Relaxed structures: Sn3Ge5

The amount of C in Sn3Ge5 was varied, by putting it in place of one Sn atom in cells of 32 and 16 atoms. In each cell the atoms and the lattice relaxed.

C substituting for Sn in Sn3Ge5 (P-43m), 8.33% C, relaxed in r2SCAN (VASP):
{"group": "I-42m", "cell": {"a": 11.831, "c": 11.859}, "sites": [["C", "2b", 0, 0, 0.5], ["Ge", "8i", 0.104, 0.104, 0.4008], ["Ge", "8i", 0.1353, 0.1353, 0.8827], ["Ge", "8i", 0.2403, 0.2403, 0.5031], ["Ge", "16j", 0.1293, 0.3672, 0.1248], ["Sn", "2a", 0, 0, 0], ["Sn", "4c", 0, 0.5, 0], ["Sn", "16j", 0.0014, 0.2419, 0.7443]]}

C substituting for Sn in Sn3Ge5 (P-43m), 8.33% C, relaxed in PBEsol (VASP):
{"group": "I-42m", "cell": {"a": 11.803, "c": 11.825}, "sites": [["C", "2b", 0, 0, 0.5], ["Ge", "8i", 0.1033, 0.1033, 0.4015], ["Ge", "8i", 0.1358, 0.1358, 0.8832], ["Ge", "8i", 0.2395, 0.2395, 0.503], ["Ge", "16j", 0.1293, 0.3671, 0.125], ["Sn", "2a", 0, 0, 0], ["Sn", "4c", 0, 0.5, 0], ["Sn", "16j", 0.0013, 0.2412, 0.7442]]}

C substituting for Sn in Sn3Ge5 (P-43m), 8.33% C, relaxed in LDA (CP2K):
{"group": "I-42m", "cell": {"a": 11.627, "c": 11.644}, "sites": [["C", "2b", 0, 0, 0.5], ["Ge", "8i", 0.1038, 0.1038, 0.4008], ["Ge", "8i", 0.1351, 0.1351, 0.8821], ["Ge", "8i", 0.2403, 0.2403, 0.5029], ["Ge", "16j", 0.1293, 0.3673, 0.125], ["Sn", "2a", 0, 0, 0], ["Sn", "4c", 0, 0.5, 0], ["Sn", "16j", 0.0014, 0.2418, 0.7441]]}

C substituting for Sn in Sn3Ge5 (P-43m), 16.7% C, relaxed in r2SCAN (VASP):
{"group": "I-4m2", "cell": {"a": 8.257, "c": 11.724}, "sites": [["C", "2d", 0, 0.5, 0.75], ["Ge", "4e", 0, 0, 0.2482], ["Ge", "8i", 0, 0.2379, 0.3709], ["Ge", "8i", 0, 0.2792, 0.8534], ["Sn", "2c", 0, 0.5, 0.25], ["Sn", "8g", 0.2478, 0.2478, 0]]}

C substituting for Sn in Sn3Ge5 (P-43m), 16.7% C, relaxed in PBEsol (VASP):
{"group": "I-4m2", "cell": {"a": 8.233, "c": 11.675}, "sites": [["C", "2d", 0, 0.5, 0.75], ["Ge", "4e", 0, 0, 0.2468], ["Ge", "8i", 0, 0.2373, 0.3712], ["Ge", "8i", 0, 0.281, 0.8522], ["Sn", "2c", 0, 0.5, 0.25], ["Sn", "8g", 0.2465, 0.2465, 0]]}

C substituting for Sn in Sn3Ge5 (P-43m), 16.7% C, relaxed in LDA (CP2K):
{"group": "I-4m2", "cell": {"a": 8.114, "c": 11.493}, "sites": [["C", "2d", 0, 0.5, 0.75], ["Ge", "4e", 0, 0, 0.2479], ["Ge", "8i", 0, 0.2382, 0.3712], ["Ge", "8i", 0, 0.2801, 0.8532], ["Sn", "2c", 0, 0.5, 0.25], ["Sn", "8g", 0.2477, 0.2477, 0]]}
